Relaxed structures: AgBiSe2

The crystal structure of AgBiSe2 was changed from P4/mmm to I41/amd or R-3m. The composition was held, and the atoms and the lattice relaxed within each structure's symmetry.

AgBiSe2 (P4/mmm), unstable to distortion according to a learned potential, relaxed in PBEsol (VASP):
{"group": "P4/mmm", "cell": {"a": 4.121, "c": 5.668}, "sites": [["Ag", "1a", 0, 0, 0], ["Bi", "1d", 0.5, 0.5, 0.5], ["Se", "1b", 0, 0, 0.5], ["Se", "1c", 0.5, 0.5, 0]]}

AgBiSe2 (P4/mmm), unstable to distortion according to a learned potential, relaxed in revPBE+D3(BJ) (CP2K):
{"group": "P4/mmm", "cell": {"a": 4.112, "c": 5.682}, "sites": [["Ag", "1a", 0, 0, 0], ["Bi", "1d", 0.5, 0.5, 0.5], ["Se", "1b", 0, 0, 0.5], ["Se", "1c", 0.5, 0.5, 0]]}

AgBiSe2 (I41/amd), unstable to distortion according to a learned potential, relaxed in PBEsol (VASP):
{"group": "I4_1/amd", "origin": 2, "cell": {"a": 5.77, "c": 11.512}, "sites": [["Ag", "4b", 0, 0.25, 0.375], ["Bi", "4a", 0, 0.25, 0.875], ["Se", "8e", 0, 0.25, 0.1303]]}

AgBiSe2 (I41/amd), unstable to distortion according to a learned potential, relaxed in revPBE+D3(BJ) (CP2K):
{"group": "I4_1/amd", "origin": 2, "cell": {"a": 5.766, "c": 11.511}, "sites": [["Ag", "4b", 0, 0.25, 0.375], ["Bi", "4a", 0, 0.25, 0.875], ["Se", "8e", 0, 0.25, 0.1295]]}

AgBiSe2 (R-3m), unstable to distortion according to a learned potential, relaxed in revPBE+D3(BJ) (CP2K):
{"group": "R-3m", "cell": {"a": 4.136, "c": 19.196}, "sites": [["Ag", "3a", 0, 0, 0], ["Bi", "3b", 0, 0, 0.5], ["Se", "6c", 0, 0, 0.2561]]}
